Trigonal Ag2TlBiCl6 from first principles

The starting structure is a calculated one from the Alexandria database (agm004961271).

PBEsol: plane-wave DFT (our DFT code), gave the structure
HSE06: hybrid DFT (our DFT code), at the PBEsol geometry
MACE-MPA-0: machine-learned potential, relaxed for itself

Computing times, on virtual CPUs of a shared AMD EPYC server
Method | k-points | One run
PBEsol (our DFT code) | 4×4×4 | 26 s on 1 CPU
r2SCAN (our DFT code) | 4×4×4 | 25 s on 1 CPU
PBE0 (VASP) | 2×2×2 | not given
HSE06 (our DFT code) | 2×2×2 | 35 s on 1 CPU
HSE06+BSE (VASP) | 4×4×4 | not given
MACE-MPA-0 | n/a | under 1 s on 1 CPU
One run is the wall time to compute the 10-atom cell from scratch, at fixed geometry with those k-points, plus any analysis of its bands, orbitals and charges, which differs between methods. The time of a method with +BSE in its name includes its semilocal bands and screening, but not the run whose gap it borrows.

Spin-orbit coupling is left out of the properties listed below, though the crystal holds Bi and Tl.

Property | Method and value
Band gap (eV) | PBEsol gives 2.36, HSE06 gives 3.84
Formation energy (eV/atom) | PBEsol gives −0.789, MACE-MPA-0 gives −0.907
Volume per atom (Å³) | PBEsol gives 27.15, MACE-MPA-0 gives 29.84
Mean static permittivity | PBEsol gives 14.0
Bulk modulus (GPa) | PBEsol gives 29
Harmonic-mean electron mass (m_e) | PBEsol gives 1.891

In PBEsol the gap is nearly direct; the valence edge is mainly Cl p and Ag d; the conduction edge is mainly Ag s and Bi p. Local-orbital LDA in the program GPAW disagrees on the harmonic-mean electron mass, giving 3.169 m_e. Excitons were added by the Bethe-Salpeter equation (HSE06+BSE, in VASP), on r2SCAN bands moved rigidly to the gap of HSE06. In tests, such excitons' binding energies lay 10 to 90% above those of published calculations. The ions are held still. In a polar crystal their screening weakens the real binding, at times severalfold if it is well under 1 eV. The equation's k-mesh and limited bands can put its refractive index 5% off, or 10% near the absorption edge. HSE06's gap is often 1 to 3 eV too narrow in a wide-gap crystal, and about 1 eV in a thin film, which puts the excitons too low by as much, and an index up to 15% too high. In HSE06+BSE, the lowest direct exciton's binding energy is 0.66 eV, the lowest bright exciton's energy is 3.21 eV and the mean refractive index at 589 nm is 2.24. The binding energy counts from the smallest direct gap, and that exciton is bright.

At 0 K, PBEsol finds no imaginary vibration at the zone centre, though MACE-MPA-0 finds almost no stiffness against one strain.

The crystal is trigonal (R3). Its primitive cell in POSCAR format:
Ag2TlBiCl6
1.0
3.5252 2.0353 6.3072
-3.5252 2.0353 6.3072
0 -4.0706 6.3072
Cl Ag Tl Bi
6 2 1 1
Direct
0.5505 0.8964 0.2008
0.8964 0.2008 0.5505
0.2008 0.5505 0.8964
0.4638 0.0697 0.632
0.0697 0.632 0.4638
0.632 0.4638 0.0697
0.8049 0.8049 0.8049
0.2826 0.2826 0.2826
0.9999 0.9999 0.9999
0.4801 0.4801 0.4801